Computed properties of CaNi3Si2 (P6/mmm)

The starting structure is a calculated one from the Alexandria database (agm002239979).

VASP relaxed the cell in r2SCAN, with PBE PAW potentials (Si, Ca_sv, Ni), a 450 eV cutoff, Gaussian smearing of 0.1 eV. A copy was also relaxed with PBEsol (VASP) and the machine-learned potential PET-OMat-S.

Computing times, on virtual CPUs of a shared Intel Xeon server
Method | k-points | One run
r2SCAN (VASP) | 9×9×11 | not given
r2SCAN (GPAW) | 9×9×11 | 2.6 min on 8 CPUs
PBEsol (VASP) | 9×9×11 | not given
OFR2 (VASP) | 9×9×11 | not given
TPSS (VASP) | 9×9×11 | not given
PET-OMat-S | n/a | under 1 s on 1 CPU
PBEsol+DMFT (w2dynamics) | 10×8×8 | not given
One run is the wall time to compute the 6-atom cell from scratch, at fixed geometry with those k-points, plus any analysis of its bands, orbitals and charges, which differs between methods. DMFT's k-points and times are for primitive cells, which can have fewer atoms, and one run covers its bands and all the iterations of its loop.

The properties listed below are for a state with no moment on Ni. The density of states is a broadened average over interpolated bands, and can be 20% or more from the value at the Fermi level itself.

Property | r2SCAN | PBEsol | PET-OMat-S
Formation energy (eV/atom) | −0.593 | −0.653 | −0.609
Volume per atom (Å³) | 13.82 | 13.66 | 14.05
Bulk modulus (GPa) | n/a | n/a | 126
Density of states at E_F (states/eV per atom) | 0.60 | 0.62 | n/a
Highest phonon at Γ (cm⁻¹) | n/a | 409 | 382

It has no band gap in r2SCAN, and the states at the Fermi level are mainly Ni d. Dynamical mean-field theory (PBEsol+DMFT in w2dynamics; U = 8.5 eV and J = 0.93 eV on Ni d) describes the paramagnet at 600 K. Such results depend on U and J. The paramagnet is a Fermi liquid. It has a mass enhancement of 1.1 and no large unscreened d moment.

At 0 K, PBEsol finds no imaginary vibration at the zone centre.

The crystal is hexagonal (P6/mmm). Its primitive cell in extended XYZ format, in Å:
6
Lattice="2.5887 0 4.4837 -5.1773 0 0 0 -3.5712 0" pbc="T T T"
Si -2.589 0 1.495
Si 0 0 2.989
Ca 0 0 0
Ni 1.294 -1.786 2.242
Ni -1.294 -1.786 2.242
Ni -2.589 -1.786 0